Crystal record: Sc2V2NiAu (P4/mmm)

This crystal was built from Sc2V2NiAg (P4/mmm; itself made from Ti4AgCu by substitution) by replacing Ag by Au.

PBEsol: plane-wave DFT (VASP), gave the structure

Computing times, on virtual CPUs of a shared server
Method | k-points | One run
PBEsol (VASP) | 14×14×4 | 1.9 min on 2 CPUs
One run is the wall time to compute the 6-atom cell from scratch, at fixed geometry with those k-points, plus any analysis of its bands, orbitals and charges, which differs between methods.

A machine-learned potential finds that this structure, once disturbed, distorts and gains at least 86 meV per atom. The density of states is a broadened average over interpolated bands, and can be 20% or more from the value at the Fermi level itself. The properties listed below are for a state with no moment on Ni.

Property | PBEsol
Formation energy (eV/atom) | −0.147
Volume per atom (Å³) | 15.81
Density of states at E_F (states/eV per atom) | 1.04

It has no band gap in PBEsol. The machine-learned potential MACE-MPA-0 has no result, as it relaxes the parent to another structure.

data_Sc2V2NiAu
_symmetry_space_group_name_H-M 'P4/mmm'
_symmetry_Int_Tables_number 123
_cell_length_a 2.989
_cell_length_b 2.989
_cell_length_c 10.622
_cell_angle_alpha 90
_cell_angle_beta 90
_cell_angle_gamma 90
loop_
_atom_site_label
_atom_site_fract_x
_atom_site_fract_y
_atom_site_fract_z
Sc1 0.5 0.5 0.1913
V1 0 0 0.3711
Ni1 0.5 0.5 0.5
Au1 0 0 0